Relaxed structures: Ba2ZrTiO6

In Ba2ZrTiO6, every Ba atom was replaced by Ca, Ge or Sr. Each began in the structure of Ba2ZrTiO6, and the atoms and the lattice relaxed within its symmetry.

Ba2ZrTiO6 (Fm-3m), relaxed in BLYP (SIESTA):
{"group": "Fm-3m", "cell": {"a": 8.351}, "sites": [["Ba", "8c", 0.25, 0.25, 0.25], ["O", "24e", 0, 0, 0.243], ["Ti", "4a", 0, 0, 0], ["Zr", "4b", 0, 0, 0.5]]}

Ge2ZrTiO6 (Fm-3m), unstable to distortion according to a learned potential, relaxed in LDA (GPAW):
{"group": "Fm-3m", "cell": {"a": 7.845}, "sites": [["Ge", "8c", 0.25, 0.25, 0.25], ["O", "24e", 0, 0, 0.2428], ["Ti", "4a", 0, 0, 0], ["Zr", "4b", 0, 0, 0.5]]}

Ge2ZrTiO6 (Fm-3m), unstable to distortion according to a learned potential, relaxed in BLYP (SIESTA):
{"group": "Fm-3m", "cell": {"a": 8.105}, "sites": [["Ge", "8c", 0.25, 0.25, 0.25], ["O", "24e", 0, 0, 0.2423], ["Ti", "4a", 0, 0, 0], ["Zr", "4b", 0, 0, 0.5]]}

Sr2ZrTiO6 (Fm-3m), held on the lattice of Ba2ZrTiO6, relaxed in LAK (VASP):
{"group": "Fm-3m", "cell": {"a": 8.269}, "sites": [["O", "24e", 0, 0, 0.243], ["Sr", "8c", 0.25, 0.25, 0.25], ["Ti", "4a", 0, 0, 0], ["Zr", "4b", 0, 0, 0.5]]}
